Relaxed structures: CoNi3Ge2Si2

Shear strain was applied to CoNi3Ge2Si2 between [001] and [010]. The strain is the decrease of the right angle between them, in hundredths of a radian. Indices refer to the conventional cell of the ordered crystal (Pm). Only the atoms relaxed in the strained cells.

CoNi3Ge2Si2 (Pm), +2.25% shear strain between [001] and [010], relaxed in PBEsol:
8
Lattice="-0.003 0 -5.2383 0.0371 3.2986 0 5.7174 0.0643 0" pbc="T T T"
Ni 1.12 1.668 -5.195
Ge 3.353 1.699 -4.295
Si 0.452 0.017 -3.62
Ni 3.918 0.047 -2.65
Ni 1.77 1.666 -2.58
Ge 5.257 1.692 -1.625
Si 2.452 3.319 -0.963
Co 4.684 3.344 -0.024

CoNi3Ge2Si2 (Pm), +4.5% shear strain between [001] and [010], relaxed in PBEsol:
8
Lattice="-0.003 -0.0001 -5.2383 0.0742 3.2986 0 5.7174 0.1286 0" pbc="T T T"
Ni 1.14 1.687 -5.195
Ge 3.371 1.748 -4.293
Si 0.452 0.033 -3.622
Ni 3.92 0.095 -2.65
Ni 1.787 1.683 -2.58
Ge 5.276 1.734 -1.623
Si 2.489 3.34 -0.965
Co 4.719 3.389 -0.024

CoNi3Ge2Si2 (Pm), +6.75% shear strain between [001] and [010], relaxed in PBEsol:
8
Lattice="-0.003 -0.0001 -5.2383 0.1113 3.2986 0 5.7174 0.193 0" pbc="T T T"
Ni 1.162 1.706 -5.195
Ge 3.389 1.798 -4.289
Si 0.452 0.051 -3.626
Ni 3.924 0.142 -2.65
Ni 1.803 1.7 -2.58
Ge 5.295 1.776 -1.62
Si 2.526 3.36 -0.969
Co 4.752 3.434 -0.024
